Relaxed structures: Pt2Ge

In Pt2Ge, one Ge atom in 9 (site 2 of 2) was replaced by Al, Ga or Sb. All runs used one cell of 27 atoms, in which the atoms and the lattice relaxed.

Pt2Ge (P31m), relaxed in PBE (VASP):
{"group": "P31m", "cell": {"a": 6.805, "c": 3.557}, "sites": [["Ge", "1a", 0, 0, 0.5008], ["Ge", "2b", "1/3", "2/3", 0.9984], ["Pt", "3c", 0, 0.2828, 0.0007], ["Pt", "3c", 0, 0.6212, 0.5001]]}

Al substituting for Ge (site 2 of 2) in Pt2Ge (P31m), 1 in 9, relaxed in PBE (VASP):
{"group": "R3m", "cell": {"a": 11.776, "c": 10.67}, "sites": [["Al", "3a", 0, 0, 0.1552], ["Ge", "3a", 0, 0, 0.5025], ["Ge", "3a", 0, 0, 0.8498], ["Ge", "18c", 0.0029, 0.3297, 0.3263], ["Pt", "9b", 0.0777, 0.5389, 0.8287], ["Pt", "9b", 0.083, 0.5415, 0.1665], ["Pt", "9b", 0.0854, 0.5427, 0.5089], ["Pt", "9b", 0.179, 0.0895, 0.3274], ["Pt", "9b", 0.1853, 0.0927, 0.6724], ["Pt", "9b", 0.2004, 0.1002, 0.0078]]}

Ga substituting for Ge (site 2 of 2) in Pt2Ge (P31m), 1 in 9, relaxed in PBE (VASP):
{"group": "R3m", "cell": {"a": 11.783, "c": 10.673}, "sites": [["Ga", "3a", 0, 0, 0.1605], ["Ge", "3a", 0, 0, 0.4978], ["Ge", "3a", 0, 0, 0.8436], ["Ge", "18c", 0.0012, 0.337, 0.9984], ["Pt", "9b", 0.0771, 0.5385, 0.8316], ["Pt", "9b", 0.0813, 0.5406, 0.1652], ["Pt", "9b", 0.0832, 0.5416, 0.5044], ["Pt", "9b", 0.1843, 0.0921, 0.6685], ["Pt", "9b", 0.1853, 0.0927, 0.3298], ["Pt", "9b", 0.1959, 0.0979, 0.0031]]}

Sb substituting for Ge (site 2 of 2) in Pt2Ge (P31m), 1 in 9, relaxed in PBE (VASP):
{"group": "R3m", "cell": {"a": 12.0, "c": 10.563}, "sites": [["Ge", "3a", 0, 0, 0.4903], ["Ge", "3a", 0, 0, 0.8283], ["Ge", "18c", 0.0038, 0.3349, 0.3579], ["Pt", "9b", 0.0794, 0.5397, 0.8304], ["Pt", "9b", 0.0901, 0.5451, 0.16], ["Pt", "9b", 0.0903, 0.5451, 0.4966], ["Pt", "9b", 0.1919, 0.0959, 0.659], ["Pt", "9b", 0.2008, 0.1004, 0.3253], ["Pt", "9b", 0.205, 0.1025, 0.9883], ["Sb", "3a", 0, 0, 0.155]]}
